Relaxed structures: Zr4CdSnC2

In Zr4CdSnC2, every Zr atom was replaced by Sc, Ti or Hf. Each began in the structure of Zr4CdSnC2, and the atoms and the lattice relaxed within its symmetry.

Ti4CdSnC2 (P-6m2), held on the lattice of Zr4CdSnC2, relaxed in LDA (VASP):
{"group": "P-6m2", "cell": {"a": 3.307, "c": 14.684}, "sites": [["C", "2i", "2/3", "1/3", 0.2582], ["Cd", "1a", 0, 0, 0], ["Sn", "1d", "1/3", "2/3", 0.5], ["Ti", "2g", 0, 0, 0.3319], ["Ti", "2h", "1/3", "2/3", 0.1868]]}
